Relaxed structures: HfZrS2Se2

Sheets with different numbers of (100) layers were taken from layered HfZrS2Se2, stacked as in the bulk. Indices refer to the conventional cell of the ordered crystal (Cm). Each sheet stands free in vacuum, and its atoms and in-plane lattice relaxed.

HfZrS2Se2 (Cm), relaxed in HSE06+D3 (VASP):
{"group": "Cm", "cell": {"a": 13.878, "b": 3.699, "c": 12.793, "beta": 116.69}, "sites": [["Hf", "2a", 0.4984, 0, 0.2512], ["Hf", "2a", 0.4992, 0.5, 0.4997], ["S", "2a", 0.109, 0.5, 0.9705], ["S", "2a", 0.381, 0.5, 0.7725], ["S", "2a", 0.3866, 0, 0.5246], ["S", "2a", 0.3878, 0.5, 0.2801], ["Se", "2a", 0.1249, 0, 0.2259], ["Se", "2a", 0.1267, 0, 0.7294], ["Se", "2a", 0.1281, 0.5, 0.4793], ["Se", "2a", 0.3679, 0, 0.023], ["Zr", "2a", 0.4951, 0, 0.7481], ["Zr", "2a", 0.4953, 0.5, 0.9955]]}

HfZrS2Se2 (Cm), relaxed in rVV10 (our DFT code):
{"group": "Cm", "cell": {"a": 13.64, "b": 3.749, "c": 12.964, "beta": 117.71}, "sites": [["Hf", "2a", 0.4973, 0.5, 0.4989], ["Hf", "2a", 0.4976, 0, 0.2507], ["S", "2a", 0.1147, 0.5, 0.9731], ["S", "2a", 0.3766, 0.5, 0.7707], ["S", "2a", 0.3807, 0, 0.5222], ["S", "2a", 0.3821, 0.5, 0.2766], ["Se", "2a", 0.1316, 0, 0.2297], ["Se", "2a", 0.132, 0, 0.7319], ["Se", "2a", 0.1333, 0.5, 0.4825], ["Se", "2a", 0.3627, 0, 0.0194], ["Zr", "2a", 0.4942, 0, 0.748], ["Zr", "2a", 0.4973, 0.5, 0.9963]]}

HfZrS2Se2 (Cm), relaxed in r2SCAN+D3(BJ) (our DFT code):
{"group": "Cm", "cell": {"a": 13.635, "b": 3.711, "c": 12.839, "beta": 117.47}, "sites": [["Hf", "2a", 0.4981, 0, 0.251], ["Hf", "2a", 0.4981, 0.5, 0.4991], ["S", "2a", 0.1129, 0.5, 0.9723], ["S", "2a", 0.3782, 0.5, 0.7714], ["S", "2a", 0.3829, 0, 0.5229], ["S", "2a", 0.3842, 0.5, 0.2778], ["Se", "2a", 0.1286, 0, 0.2285], ["Se", "2a", 0.1295, 0, 0.7307], ["Se", "2a", 0.1308, 0.5, 0.4813], ["Se", "2a", 0.3653, 0, 0.021], ["Zr", "2a", 0.4948, 0, 0.748], ["Zr", "2a", 0.4966, 0.5, 0.9961]]}

A sheet of HfZrS2Se2 (Cm), 1 layer, relaxed in HSE06+D3 (VASP):
12
Lattice="3.7046 0 0 0 12.8092 0 0 0 16.2683" pbc="T T F"
Se 0 4.245 6.525
Se 1.852 7.478 6.503
Se 0 10.706 6.571
S 1.852 1.05 6.779
Hf 0 6.401 8.094
Hf 1.852 9.582 8.133
Zr 0 0.03 8.193
Zr 1.852 3.199 8.17
S 1.852 5.389 9.498
S 0 8.509 9.491
S 0 2.182 9.594
Se 1.852 11.681 9.769

A sheet of HfZrS2Se2 (Cm), 1 layer, relaxed in rVV10 (our DFT code):
12
Lattice="3.7549 0 0 0 12.9696 0 0 0 16.2683" pbc="T T F"
Se 0 4.294 6.497
Se 1.877 7.572 6.474
Se 0 10.843 6.542
S 1.877 1.064 6.762
Hf 0 6.476 8.099
Hf 1.877 9.704 8.144
Zr 0 0.033 8.186
Zr 1.877 3.235 8.179
S 1.877 5.451 9.517
S 0 8.616 9.512
S 0 2.21 9.61
Se 1.877 11.835 9.799

A sheet of HfZrS2Se2 (Cm), 1 layer, relaxed in r2SCAN+D3(BJ) (our DFT code):
12
Lattice="3.7212 0 0 0 12.8611 0 0 0 16.2683" pbc="T T F"
Se 0 4.262 6.526
Se 1.861 7.509 6.502
Se 0 10.75 6.57
S 1.861 1.056 6.776
Hf 0 6.425 8.094
Hf 1.861 9.621 8.135
Zr 0 0.03 8.189
Zr 1.861 3.21 8.172
S 1.861 5.409 9.499
S 0 8.543 9.492
S 0 2.19 9.594
Se 1.861 11.731 9.767

A sheet of HfZrS2Se2 (Cm), 2 layers, relaxed in HSE06+D3 (VASP):
24
Lattice="3.7005 0 0 0 12.7969 0 0 0 22.3062" pbc="T T F"
Se 0 4.247 6.449
Se 1.85 7.465 6.433
Se 0 10.687 6.488
S 1.85 1.052 6.689
Hf 0 6.396 8.029
Zr 0 0.028 8.101
Zr 1.85 3.195 8.089
Hf 1.85 9.571 8.056
S 1.85 5.378 9.428
S 0 8.504 9.42
S 0 2.173 9.508
Se 1.85 11.673 9.679
Se 0 4.334 12.632
Se 1.85 1.118 12.654
Se 1.85 7.559 12.679
S 0 10.722 12.883
Hf 1.85 3.267 14.228
Hf 0 6.443 14.245
Zr 0 0.065 14.29
Zr 1.85 9.695 14.291
S 0 2.249 15.629
S 1.85 5.379 15.613
S 1.85 11.837 15.708
Se 0 8.545 15.874

A sheet of HfZrS2Se2 (Cm), 2 layers, relaxed in rVV10 (our DFT code):
24
Lattice="3.753 0 0 0 12.9653 0 0 0 22.3062" pbc="T T F"
Se 0 4.306 6.492
Se 1.876 7.563 6.478
Se 0 10.83 6.524
S 1.876 1.071 6.734
Hf 0 6.477 8.111
Hf 1.876 9.7 8.133
Zr 0 0.033 8.153
Zr 1.876 3.235 8.164
S 1.876 5.444 9.525
S 0 8.622 9.517
S 0 2.203 9.593
Se 1.876 11.838 9.771
Se 0 4.385 12.538
Se 1.876 1.131 12.564
Se 1.876 7.657 12.573
S 0 10.865 12.786
Zr 0 0.058 14.234
Hf 1.876 3.304 14.176
Hf 0 6.528 14.184
Zr 1.876 9.822 14.205
S 0 2.27 15.587
S 1.876 5.453 15.567
S 1.876 11.985 15.654
Se 0 8.666 15.827

A sheet of HfZrS2Se2 (Cm), 2 layers, relaxed in r2SCAN+D3(BJ) (our DFT code):
24
Lattice="3.7173 0 0 0 12.8489 0 0 0 22.3062" pbc="T T F"
Se 0 4.266 6.517
Se 1.859 7.495 6.499
Se 0 10.731 6.548
S 1.859 1.062 6.748
Hf 0 6.421 8.098
Hf 1.859 9.611 8.119
Zr 0 0.03 8.157
Zr 1.859 3.208 8.157
S 1.859 5.4 9.498
S 0 8.544 9.488
S 0 2.181 9.573
Se 1.859 11.724 9.736
Se 1.859 1.125 12.594
Se 0 4.348 12.572
Se 1.859 7.585 12.611
S 0 10.767 12.808
Zr 0 0.061 14.228
Hf 1.859 3.278 14.172
Hf 0 6.468 14.184
Zr 1.859 9.733 14.216
S 0 2.254 15.571
S 1.859 5.402 15.554
S 1.859 11.88 15.642
Se 0 8.585 15.804

A sheet of HfZrS2Se2 (Cm), 3 layers, relaxed in HSE06+D3 (VASP):
36
Lattice="3.7008 0 0 0 12.7972 0 0 0 28.344" pbc="T T F"
Se 0 4.247 6.411
Se 1.85 7.464 6.395
Se 0 10.686 6.447
S 1.85 1.053 6.648
Zr 1.85 3.195 8.049
Hf 0 6.396 7.99
Hf 1.85 9.571 8.015
Zr 0 0.028 8.06
S 1.85 5.377 9.389
S 0 8.505 9.379
S 0 2.172 9.467
Se 1.85 11.674 9.636
Se 1.85 1.122 12.583
Se 0 4.329 12.563
Se 1.85 7.553 12.599
S 0 10.726 12.798
Zr 0 0.064 14.211
Hf 1.85 3.267 14.16
Hf 0 6.442 14.167
Zr 1.85 9.695 14.203
S 1.85 5.383 15.537
S 0 2.245 15.555
S 1.85 11.832 15.622
Se 0 8.548 15.782
Se 1.85 1.202 18.712
Se 0 10.784 18.735
Se 0 4.427 18.756
S 1.85 7.593 18.959
Hf 0 0.136 20.308
Hf 1.85 3.312 20.322
Zr 0 6.565 20.366
Zr 1.85 9.731 20.368
S 0 2.249 21.69
S 1.85 11.915 21.708
S 0 8.704 21.785
Se 1.85 5.416 21.949

A sheet of HfZrS2Se2 (Cm), 3 layers, relaxed in rVV10 (our DFT code):
36
Lattice="3.7528 0 0 0 12.9659 0 0 0 28.344" pbc="T T F"
Se 0 4.31 6.506
Se 1.876 7.566 6.492
Se 0 10.832 6.536
S 1.876 1.075 6.746
Hf 0 6.48 8.126
Hf 1.876 9.703 8.146
Zr 0 0.036 8.163
Zr 1.876 3.238 8.178
S 1.876 5.446 9.54
S 0 8.626 9.531
S 0 2.204 9.605
Se 1.876 11.842 9.782
Se 0 4.383 12.538
Se 1.876 1.141 12.557
Se 1.876 7.651 12.559
S 0 10.87 12.766
Zr 0 0.059 14.219
Hf 1.876 3.308 14.18
Hf 0 6.528 14.176
Zr 1.876 9.823 14.182
S 0 2.267 15.587
S 1.876 5.46 15.569
S 1.876 11.984 15.638
Se 0 8.67 15.805
Se 1.876 1.209 18.567
Se 0 4.479 18.598
Se 0 10.923 18.589
S 1.876 7.69 18.807
Hf 0 0.129 20.204
Hf 1.876 3.353 20.212
Zr 0 6.647 20.226
Zr 1.876 9.848 20.257
S 0 2.278 21.595
S 1.876 12.058 21.614
S 0 8.809 21.677
Se 1.876 5.493 21.85

A sheet of HfZrS2Se2 (Cm), 3 layers, relaxed in r2SCAN+D3(BJ) (our DFT code):
36
Lattice="3.7161 0 0 0 12.8446 0 0 0 28.344" pbc="T T F"
Se 0 4.268 6.513
Se 1.858 7.494 6.495
Se 0 10.73 6.543
S 1.858 1.064 6.743
Hf 0 6.422 8.095
Hf 1.858 9.61 8.115
Zr 0 0.033 8.152
Zr 1.858 3.21 8.154
S 1.858 5.401 9.496
S 0 8.544 9.484
S 0 2.182 9.57
Se 1.858 11.723 9.732
Se 1.858 1.13 12.584
Se 0 4.343 12.565
Se 1.858 7.578 12.593
S 0 10.768 12.787
Zr 0 0.062 14.212
Hf 1.858 3.279 14.169
Hf 0 6.466 14.169
Zr 1.858 9.73 14.191
S 1.858 5.406 15.545
S 0 2.251 15.563
S 1.858 11.873 15.621
Se 0 8.584 15.776
Se 1.858 1.2 18.615
Se 0 10.823 18.635
Se 0 4.436 18.653
S 1.858 7.618 18.848
Hf 0 0.131 20.215
Hf 1.858 3.321 20.227
Zr 0 6.584 20.256
Zr 1.858 9.76 20.268
S 0 2.254 21.597
S 1.858 11.951 21.614
S 0 8.73 21.682
Se 1.858 5.437 21.845
